Crystal record: Sr4SnPbO8 (C2/m)

This crystal was derived from Sr2SnO4 (Cmce) by replacing 50% of the Sn by Ti in an ordered pattern, then replacing Ti by Pb.

How was it computed?
The geometry is from PBEsol (420 eV cutoff) under symmetry constraints. Single-point runs followed with the hybrid HSE06. Values from the machine-learned potential SevenNet-0 follow a separate relaxation.

Computing times, on virtual CPUs of a shared AMD EPYC server
Method | k-points | One run
PBEsol | 5×5×5 | 58 s on 1 CPU
r2SCAN | 5×5×5 | 39 s on 1 CPU
RS-DDH | 3×3×3 | 84 s on 1 CPU
HSE06 | 3×3×3 | 66 s on 1 CPU
SevenNet-0 | n/a | under 1 s on 1 CPU
One run is the wall time to compute the 14-atom cell from scratch, at fixed geometry with those k-points, plus any analysis of its bands, orbitals and charges, which differs between methods. One run of RS-DDH leaves out the run for its permittivity. Semilocal runs correct the energies, forces and stresses of HSE06 for a coarse k-mesh, and a single run's time leaves them out.

A machine-learned potential finds that this structure, once disturbed, distorts and gains at least 7 meV per atom. Spin-orbit coupling is left out of the properties listed below, though the crystal holds Pb. The HSE06 k-mesh is coarse, which can put its gap about 0.05 eV off.

Where are the atoms?
data_Sr4SnPbO8
_symmetry_space_group_name_H-M 'C2/m'
_symmetry_Int_Tables_number 12
_cell_length_a 12.358
_cell_length_b 5.811
_cell_length_c 5.995
_cell_angle_alpha 90
_cell_angle_beta 90.2
_cell_angle_gamma 90
loop_
_atom_site_label
_atom_site_fract_x
_atom_site_fract_y
_atom_site_fract_z
O1 0.0295 0.2448 0.2431
O2 0.3312 0 0.4265
O3 0.8368 0 0.0721
Sr1 0.3516 0 0.0147
Sr2 0.1459 0 0.5179
Pb1 0 0.5 0.5
Sn1 0 0 0

What does the calculation predict?
Band gap (eV): PBEsol gives 2.07, HSE06 gives 3.43
Formation energy (eV/atom): PBEsol gives −2.277, SevenNet-0 gives −2.231
Volume per atom (Å³): PBEsol gives 15.37, SevenNet-0 gives 16.07
Harmonic-mean electron mass (m_e): PBEsol gives 0.503, HSE06 gives 0.507
Long-wavelength refractive index: PBEsol gives 2.09

In PBEsol the gap is indirect; the valence edge is mainly O p.

What is known of its stability?
At 0 K, PBEsol finds it unstable, with imaginary vibration at the zone centre (down to 66i cm⁻¹).